Orthorhombic Sn2PbZnSeTe3 from first principles

Sn2PbZnSeTe3 was derived from Pb3HgSeTe3 (Amm2; itself made from PbTe by substitution) by replacing Hg by Zn, then replacing 66.7% of the Pb by Sn in an ordered pattern.

We optimised the atoms and lattice with plane-wave r2SCAN in our DFT code, keeping the symmetry. For comparison we relaxed it with the hybrid HSE06 (our DFT code) and PBEsol (our DFT code).

Computing times, on virtual CPUs of a shared AMD EPYC server
Method | k-points | One run
r2SCAN (our DFT code) | 6×4×4 | 77 s on 1 CPU
PBEsol (our DFT code) | 6×4×4 | 55 s on 1 CPU
r2SCAN+rVV10 (VASP) | 6×4×4 | not given
B1WC (VASP) | 3×2×2 | not given
HSE06 (our DFT code) | 4×2×2 | 1.8 min on 1 CPU
One run is the wall time to compute the 8-atom cell from scratch, at fixed geometry with those k-points, plus any analysis of its bands, orbitals and charges, which differs between methods. Semilocal runs correct the energies, forces and stresses of HSE06 (our DFT code) for a coarse k-mesh, and a single run's time leaves them out.

Spin-orbit coupling is left out of the properties listed below, though the crystal holds Pb and Te. The HSE06 k-mesh is coarse, which can put its gap about 0.1 eV off.

Property | Method and value
Band gap (eV) | r2SCAN gives 0.12, HSE06 gives 0.22, PBEsol gives 0.00
Formation energy (eV/atom) | r2SCAN gives −0.369, HSE06 gives −0.370, PBEsol gives −0.306
Volume per atom (Å³) | r2SCAN gives 31.61, HSE06 gives 31.43, PBEsol gives 29.57
Bulk modulus (GPa) | PBEsol gives 33
Shear modulus (GPa) | PBEsol gives 19
Debye temperature from elasticity (K) | PBEsol gives 177

The r2SCAN gap is so narrow that the bands may be crossed or inverted.

At 0 K, r2SCAN finds no imaginary vibration at the zone centre. Its r2SCAN energy of mixing from Pb3ZnSeTe3 and Sn3ZnSeTe3 in the Amm2 structure is −4 meV/atom.

The crystal is orthorhombic (Amm2). Its primitive cell in JSON:
{"lattice_angstrom": [[4.4064, 0.0, 0.0], [0.0, 5.9685, 4.8069], [0.0, -5.9685, 4.8069]], "species": ["Se", "Te", "Te", "Te", "Zn", "Sn", "Sn", "Pb"], "fractional": [[0.0, 0.4555, 0.4555], [0.0, 0.9871, 0.9871], [0.5, 0.9391, 0.5079], [0.5, 0.5079, 0.9391], [0.5, 0.829, 0.829], [0.0, 0.2768, 0.7428], [0.0, 0.7428, 0.2768], [0.5, 0.2618, 0.2618]]}